CaNbBi2O8 (Cmmm)

The starting structure is a calculated one from the Alexandria database (agm004903988).

The geometry is from r2SCAN (our DFT code, 500 eV cutoff) under symmetry constraints. Values from PBEsol (our DFT code) and the machine-learned potential SevenNet-0 follow a separate relaxation.

Computing times, on virtual CPUs of a shared AMD EPYC server
Method | k-points | One run
r2SCAN (our DFT code) | 6×6×5 | 47 s on 1 CPU
r2SCAN (VASP) | 6×6×5 | not given
PBEsol (our DFT code) | 6×6×5 | 23 s on 1 CPU
MVS (VASP) | 6×6×5 | not given
r2SCAN+D3(BJ) (our DFT code) | 6×6×5 | 33 s on 1 CPU
HSE06 (our DFT code) | 6×6×5 | 55 s on 4 CPUs
SevenNet-0 | n/a | under 1 s on 1 CPU
One run is the wall time to compute the 12-atom cell from scratch, at fixed geometry with those k-points, plus any analysis of its bands, orbitals and charges, which differs between methods.

The density of states is a broadened average over interpolated bands, and can be 20% or more from the value at the Fermi level itself.

{"space_group": "Cmmm (No. 65)", "abc_angstrom": [6.919, 7.103, 6.763], "angles": [90, 90, 90], "sites": [["O", "4i", 0, 0.3172, 0], ["O", "4j", 0, 0.2933, 0.5], ["O", "8o", 0.19, 0, 0.2846], ["Ca", "2a", 0, 0, 0], ["Nb", "2d", 0, 0, 0.5], ["Bi", "4l", 0, 0.5, 0.2519]]}

Formation energy (eV/atom): r2SCAN gives −1.929, PBEsol gives −1.839, SevenNet-0 gives −1.776
Volume per atom (Å³): r2SCAN gives 13.85, PBEsol gives 13.82, SevenNet-0 gives 14.42
Bulk modulus (GPa): PBEsol gives 139, SevenNet-0 gives 114
Density of states within 0.4 eV of E_F (states/eV per atom): r2SCAN gives 0.15, PBEsol gives 0.16
Shear modulus (GPa): PBEsol gives 64, SevenNet-0 gives 55
Debye temperature from elasticity (K): PBEsol gives 424, SevenNet-0 gives 396

It has no band gap in r2SCAN, and the states at the Fermi level are mainly O p and Bi s. It has none in HSE06 either.

At 0 K, PBEsol finds no imaginary vibration at the zone centre, though SevenNet-0 finds it unstable, with imaginary vibration at the zone centre (down to 116i cm⁻¹).